Relaxed structures: SnSi5CGe5

One point defect at a time was put into SnSi5CGe5: Si vacancy (site 2 of 5); C-on-Sn antisite; Si-on-Sn antisite. The perfect cell has 48 atoms. Its lattice was held, and the atoms relaxed.

SnSi5CGe5 (Pmm2), relaxed in r2SCAN:
{"group": "Pmm2", "cell": {"a": 3.822, "b": 3.848, "c": 16.485}, "sites": [["C", "1d", 0.5, 0.5, 0.4083], ["Ge", "1a", 0, 0, 0.2662], ["Ge", "1a", 0, 0, 0.5501], ["Ge", "1a", 0, 0, 0.9252], ["Ge", "1d", 0.5, 0.5, 0.0961], ["Ge", "1d", 0.5, 0.5, 0.7555], ["Si", "1b", 0, 0.5, 0.0103], ["Si", "1b", 0, 0.5, 0.3504], ["Si", "1c", 0.5, 0, 0.1812], ["Si", "1c", 0.5, 0, 0.4663], ["Si", "1c", 0.5, 0, 0.8389], ["Sn", "1b", 0, 0.5, 0.6514]]}

SnSi5CGe5 (Pmm2), relaxed in PBEsol:
{"group": "Pmm2", "cell": {"a": 3.788, "b": 3.854, "c": 16.486}, "sites": [["C", "1c", 0.5, 0, 0.4082], ["Ge", "1b", 0, 0.5, 0.2684], ["Ge", "1b", 0, 0.5, 0.5476], ["Ge", "1b", 0, 0.5, 0.9264], ["Ge", "1c", 0.5, 0, 0.0979], ["Ge", "1c", 0.5, 0, 0.7556], ["Si", "1a", 0, 0, 0.0113], ["Si", "1a", 0, 0, 0.3523], ["Si", "1d", 0.5, 0.5, 0.1828], ["Si", "1d", 0.5, 0.5, 0.4621], ["Si", "1d", 0.5, 0.5, 0.8389], ["Sn", "1a", 0, 0, 0.6486]]}

A neutral Si vacancy (site 2 of 5) in SnSi5CGe5 (Pmm2), 48-atom cell, relaxed in r2SCAN:
{"group": "Fmm2", "cell": {"a": 7.695, "b": 15.29, "c": 32.969}, "sites": [["C", "8b", 0.25, 0.25, 0.3278], ["C", "8d", 0.2412, 0, 0.8292], ["Ge", "8b", 0.25, 0.25, 0.003], ["Ge", "8b", 0.25, 0.25, 0.1736], ["Ge", "8c", 0, 0.1001, 0.2574], ["Ge", "8c", 0, 0.1247, 0.5878], ["Ge", "8c", 0, 0.1258, 0.3993], ["Ge", "8c", 0, 0.1261, 0.0887], ["Ge", "8c", 0, 0.1261, 0.8996], ["Ge", "8c", 0, 0.1289, 0.7573], ["Ge", "8d", 0.2337, 0, 0.1751], ["Ge", "8d", 0.2488, 0, 0.003], ["Si", "4a", 0, 0, 0.0455], ["Si", "4a", 0, 0, 0.3579], ["Si", "4a", 0, 0, 0.5444], ["Si", "4a", 0, 0, 0.7149], ["Si", "4a", 0, 0, 0.8585], ["Si", "8c", 0, 0.2378, 0.2163], ["Si", "8c", 0, 0.2498, 0.0446], ["Si", "8c", 0, 0.2499, 0.8564], ["Si", "16e", 0.2479, 0.1233, 0.6311], ["Si", "16e", 0.2497, 0.1209, 0.2996], ["Sn", "16e", 0.2499, 0.1252, 0.4502]]}

A neutral Si vacancy (site 2 of 5) in SnSi5CGe5 (Pmm2), 48-atom cell, relaxed in PBEsol:
{"group": "Fmm2", "cell": {"a": 7.708, "b": 15.151, "c": 32.972}, "sites": [["C", "8b", 0.25, 0.25, 0.1734], ["C", "8d", 0.2406, 0, 0.6713], ["Ge", "8b", 0.25, 0.25, 0.3259], ["Ge", "8b", 0.25, 0.25, 0.4962], ["Ge", "8c", 0, 0.0961, 0.2431], ["Ge", "8c", 0, 0.1232, 0.9107], ["Ge", "8c", 0, 0.1259, 0.1024], ["Ge", "8c", 0, 0.126, 0.4101], ["Ge", "8c", 0, 0.1269, 0.6018], ["Ge", "8c", 0, 0.1288, 0.7424], ["Ge", "8d", 0.2195, 0, 0.321], ["Ge", "8d", 0.2484, 0, 0.4969], ["Si", "4a", 0, 0, 0.145], ["Si", "4a", 0, 0, 0.4541], ["Si", "4a", 0, 0, 0.6435], ["Si", "4a", 0, 0, 0.7857], ["Si", "4a", 0, 0, 0.9555], ["Si", "8c", 0, 0.2367, 0.2832], ["Si", "8c", 0, 0.2494, 0.9543], ["Si", "8c", 0, 0.2499, 0.6464], ["Si", "16e", 0.2488, 0.1209, 0.8674], ["Si", "16e", 0.2491, 0.1214, 0.2003], ["Sn", "16e", 0.2498, 0.1258, 0.0509]]}

A neutral C-on-Sn antisite in SnSi5CGe5 (Pmm2), 48-atom cell, relaxed in r2SCAN:
{"group": "Fmm2", "cell": {"a": 7.695, "b": 15.29, "c": 32.969}, "sites": [["C", "4a", 0, 0, 0.3272], ["C", "8c", 0, 0.1153, 0.7079], ["C", "8c", 0, 0.1219, 0.2065], ["Ge", "8b", 0.25, 0.25, 0.1347], ["Ge", "8b", 0.25, 0.25, 0.2744], ["Ge", "8b", 0.25, 0.25, 0.4577], ["Ge", "8c", 0, 0.1041, 0.3668], ["Ge", "8c", 0, 0.1256, 0.0473], ["Ge", "8c", 0, 0.1269, 0.8777], ["Ge", "8c", 0, 0.1279, 0.5465], ["Ge", "8d", 0.209, 0, 0.2865], ["Ge", "8d", 0.2469, 0, 0.6331], ["Ge", "8d", 0.2491, 0, 0.4614], ["Si", "4a", 0, 0, 0.0043], ["Si", "4a", 0, 0, 0.1751], ["Si", "4a", 0, 0, 0.5047], ["Si", "4a", 0, 0, 0.6774], ["Si", "8c", 0, 0.247, 0.0018], ["Si", "8c", 0, 0.2491, 0.6779], ["Si", "16e", 0.2345, 0.119, 0.2375], ["Si", "16e", 0.24, 0.1209, 0.4155], ["Si", "16e", 0.2495, 0.1259, 0.5904], ["Sn", "4a", 0, 0, 0.8266], ["Sn", "8c", 0, 0.2472, 0.3255]]}

A neutral C-on-Sn antisite in SnSi5CGe5 (Pmm2), 48-atom cell, relaxed in PBEsol:
{"group": "Fmm2", "cell": {"a": 7.708, "b": 15.151, "c": 32.972}, "sites": [["C", "4a", 0, 0, 0.6736], ["C", "8c", 0, 0.116, 0.2918], ["C", "8c", 0, 0.1217, 0.7937], ["Ge", "8b", 0.25, 0.25, 0.0424], ["Ge", "8b", 0.25, 0.25, 0.2268], ["Ge", "8b", 0.25, 0.25, 0.364], ["Ge", "8c", 0, 0.1038, 0.6339], ["Ge", "8c", 0, 0.1257, 0.9521], ["Ge", "8c", 0, 0.126, 0.1222], ["Ge", "8c", 0, 0.1287, 0.4529], ["Ge", "8d", 0.2073, 0, 0.714], ["Ge", "8d", 0.2464, 0, 0.3663], ["Ge", "8d", 0.2484, 0, 0.5382], ["Si", "4a", 0, 0, 0.3219], ["Si", "4a", 0, 0, 0.4947], ["Si", "4a", 0, 0, 0.8244], ["Si", "4a", 0, 0, 0.9955], ["Si", "8c", 0, 0.2467, 0.9982], ["Si", "8c", 0, 0.248, 0.3207], ["Si", "16e", 0.2349, 0.1177, 0.7639], ["Si", "16e", 0.2383, 0.1206, 0.5848], ["Si", "16e", 0.2495, 0.1265, 0.409], ["Sn", "4a", 0, 0, 0.1747], ["Sn", "8c", 0, 0.2483, 0.6752]]}

A neutral Si-on-Sn antisite in SnSi5CGe5 (Pmm2), 48-atom cell, relaxed in r2SCAN:
{"group": "Fmm2", "cell": {"a": 7.695, "b": 15.29, "c": 32.969}, "sites": [["C", "8c", 0, 0.1209, 0.7054], ["C", "8c", 0, 0.1238, 0.2052], ["Ge", "8b", 0.25, 0.25, 0.1337], ["Ge", "8b", 0.25, 0.25, 0.2749], ["Ge", "8b", 0.25, 0.25, 0.4607], ["Ge", "8c", 0, 0.1171, 0.3737], ["Ge", "8c", 0, 0.1252, 0.0476], ["Ge", "8c", 0, 0.1258, 0.8777], ["Ge", "8c", 0, 0.1262, 0.5474], ["Ge", "8d", 0.2352, 0, 0.2795], ["Ge", "8d", 0.2489, 0, 0.633], ["Ge", "8d", 0.2494, 0, 0.4621], ["Si", "4a", 0, 0, 0.0047], ["Si", "4a", 0, 0, 0.1751], ["Si", "4a", 0, 0, 0.3263], ["Si", "4a", 0, 0, 0.505], ["Si", "4a", 0, 0, 0.6759], ["Si", "8c", 0, 0.2485, 0.6762], ["Si", "8c", 0, 0.2488, 0.0038], ["Si", "16e", 0.2441, 0.1227, 0.2349], ["Si", "16e", 0.2463, 0.1237, 0.418], ["Si", "16e", 0.2499, 0.1254, 0.0905], ["Sn", "4a", 0, 0, 0.8264], ["Sn", "8c", 0, 0.2491, 0.3257]]}

A neutral Si-on-Sn antisite in SnSi5CGe5 (Pmm2), 48-atom cell, relaxed in PBEsol:
{"group": "Fmm2", "cell": {"a": 7.708, "b": 15.151, "c": 32.972}, "sites": [["C", "8c", 0, 0.1211, 0.2944], ["C", "8c", 0, 0.1238, 0.7951], ["Ge", "8b", 0.25, 0.25, 0.0389], ["Ge", "8b", 0.25, 0.25, 0.2263], ["Ge", "8b", 0.25, 0.25, 0.3651], ["Ge", "8c", 0, 0.1168, 0.6264], ["Ge", "8c", 0, 0.1253, 0.1223], ["Ge", "8c", 0, 0.1253, 0.9515], ["Ge", "8c", 0, 0.1266, 0.4517], ["Ge", "8d", 0.2344, 0, 0.7214], ["Ge", "8d", 0.2486, 0, 0.3661], ["Ge", "8d", 0.2492, 0, 0.5374], ["Si", "4a", 0, 0, 0.3233], ["Si", "4a", 0, 0, 0.4945], ["Si", "4a", 0, 0, 0.6749], ["Si", "4a", 0, 0, 0.8243], ["Si", "4a", 0, 0, 0.9949], ["Si", "8c", 0, 0.2486, 0.3226], ["Si", "8c", 0, 0.2487, 0.9959], ["Si", "16e", 0.2448, 0.1221, 0.767], ["Si", "16e", 0.2458, 0.1235, 0.5822], ["Si", "16e", 0.25, 0.1257, 0.4088], ["Sn", "4a", 0, 0, 0.1751], ["Sn", "8c", 0, 0.2496, 0.6754]]}
